Relaxed structures: Se

The amount of Sb in Se was varied, by putting it in place of one Se atom in cells of 27, 18 and 9 atoms. In each cell the atoms and the lattice relaxed.

Sb substituting for Se in Se (P3121), 3.7% Sb, relaxed in PBE+D3(BJ) (Quantum ESPRESSO):
27
Lattice="0 7.1811 5.2166 -6.117 3.4823 -5.065 -6.117 -3.4823 5.065" pbc="T T T"
Sb -4.915 3.506 -3.36
Se -6.654 4.469 -1.603
Se -2.524 2.649 0.059
Se -6.59 2.67 0.059
Se -4.59 6.23 0.106
Se -10.691 2.462 0.193
Se -6.998 0.024 1.705
Se -3.17 0.024 1.705
Se -9.212 3.529 1.79
Se -5.113 3.56 1.761
Se -1.105 3.573 1.802
Se -7.222 7.138 1.76
Se -3.095 7.183 1.772
Se -8.537 0.936 3.423
Se -4.63 0.912 3.37
Se -4.574 8.249 3.369
Se -10.707 4.481 3.455
Se -6.608 4.485 3.45
Se -2.665 4.468 3.458
Se -8.641 8.063 3.502
Se -6.608 2.744 5.177
Se -2.665 2.761 5.169
Se -0.537 6.242 5.165
Se -8.537 6.293 5.204
Se -4.63 6.318 5.257
Se -5.113 3.669 6.866
Se -6.59 4.559 8.568
